Trigonal Ga2Al3BN6 from first principles

The starting structure is that of AlN (P6_3mc), with 1/6 of the Al replaced by B and 1/3 of the Al replaced by Ga in one ordered arrangement.

Structure relaxed by PBEsol in the program Quantum ESPRESSO. Also run on that structure: the hybrid HSE06 (VASP). Relaxed separately: the machine-learned potential PET-OMat-S.

Computing times, on virtual CPUs of a shared Intel Xeon server
Method | k-points | One run
PBEsol (Quantum ESPRESSO) | 5×5×5 | 2.3 min on 2 CPUs
r2SCAN (VASP) | 5×5×5 | not given
SCAN+rVV10 (VASP) | 5×5×5 | not given
HSE06 (VASP) | 3×3×3 | not given
HSE12s (VASP) | 3×3×3 | not given
RPA@r2SCAN (VASP) | n/a | not given
HSE06+BSE (VASP) | 5×5×5 | not given
PET-OMat-S | n/a | under 1 s on 1 CPU
One run is the wall time to compute the 12-atom cell from scratch, at fixed geometry with those k-points, plus any analysis of its bands, orbitals and charges, which differs between methods. The time of a method with +BSE in its name includes its semilocal bands and screening, but not the run whose gap it borrows. The RPA's time for a cell covers about twenty starts of its program, on the primitive cell and several k-meshes, which count as one run.

data_Ga2Al3BN6
_symmetry_space_group_name_H-M 'R3'
_symmetry_Int_Tables_number 146
_cell_length_a 5.277
_cell_length_b 5.277
_cell_length_c 14.74
_cell_angle_alpha 90
_cell_angle_beta 90
_cell_angle_gamma 120
loop_
_atom_site_label
_atom_site_fract_x
_atom_site_fract_y
_atom_site_fract_z
B1 0 0 0.9995
N1 0.2922 0.0092 0.0378
N2 0 0 0.5301
N3 0 0 0.8856
N4 0 0 0.2097
Al1 0.3318 0.01 0.1673
Ga1 0 0 0.3383
Ga2 0 0 0.6616

Al has 4 N at 1.83 to 1.92 Å; Ga has 4 N at 1.90 to 1.99 Å; B has 4 N at 1.62 to 1.68 Å.

At 0 K, PET-OMat-S finds no imaginary vibration at the zone centre. The RPA's numerical error is about 5 meV per atom in a crystal with a clear gap and 15 in one without, or at times three times that, so it doesn't resolve smaller differences. In RPA@r2SCAN (VASP), at the PBEsol geometry and so with some strain energy, this crystal's formation energy from the elements is −1.097 eV/atom.

Property | Method and value
Band gap (eV) | PBEsol gives 3.28, HSE06 gives 4.73
Formation energy (eV/atom) | PBEsol gives −1.063, PET-OMat-S gives −0.995
Volume per atom (Å³) | PBEsol gives 9.87, PET-OMat-S gives 10.08
Bulk modulus (GPa) | PET-OMat-S gives 198

In PBEsol the gap is direct; the valence edge is mainly N p; the conduction edge is mainly N s and Ga s. Excitons were added by the Bethe-Salpeter equation (HSE06+BSE, in VASP), on PBEsol bands moved rigidly to the gap of HSE06. The equation's k-mesh and limited bands can put its refractive index 5% off, or 10% near the absorption edge. HSE06's gap is often 1 to 3 eV too narrow in a wide-gap crystal, and about 1 eV in a thin film, which puts the excitons too low by as much, and an index up to 15% too high. In HSE06+BSE, the mean refractive index at 589 nm is 2.35.